Computed properties of SrNb3S6 (R3m)

SrNb3S6 was built from SrNb3O6 (R3m; itself made from BaNb3O6 by substitution) by replacing O by S.

How was it computed?
Structure relaxed by PBE in a DFT program. Relaxed separately: the machine-learned potential MACE-MPA-0.

Computing times, on virtual CPUs of a shared Intel Xeon (Granite Rapids) server
Method | k-points | One run
PBE | 11×11×11 | 3.7 min on 1 CPU
r2SCAN | 11×11×11 | 2.2 min on 2 CPUs
MACE-MPA-0 | n/a | under 1 s on 1 CPU
One run is the wall time to compute the 10-atom cell from scratch, at fixed geometry with those k-points, plus any analysis of its bands, orbitals and charges, which differs between methods.

An atom moved by 0.9 Å as the cell relaxed, so its bonds may not be those that it was built with. A machine-learned potential finds that this structure, once disturbed, distorts and gains at least 79 meV per atom. The density of states is a broadened average over interpolated bands, and can be 20% or more from the value at the Fermi level itself. The formation energy's elemental references include the S8 molecule.

Where are the atoms?
The crystal is trigonal (R3m). Its primitive cell in fractional coordinates:
a, b, c = 3.31, 8.359, 8.359 Å; α, β, γ = 118.29°, 82.41°, 82.41°
S 0.5467 0.417 0.2107
S 0.7574 0.7893 0.2063
S 0.9638 0.7937 0.583
S 0.9638 0.583 0.7937
S 0.5467 0.2107 0.417
S 0.7574 0.2063 0.7893
Sr 0.4455 0 0
Nb 0.9765 0.4473 0.4473
Nb 0.4238 0.5527 0
Nb 0.4238 0 0.5527

What does the calculation predict?
Property | PBE | MACE-MPA-0
Formation energy (eV/atom) | −0.966 | −0.962
Volume per atom (Å³) | 19.68 | 20.02
Density of states at E_F (states/eV per atom) | 0.75 | n/a

It has no band gap in PBE, and the states at the Fermi level are mainly Nb d.

What is known of its stability?
At 0 K, MACE-MPA-0 finds almost no stiffness against one strain.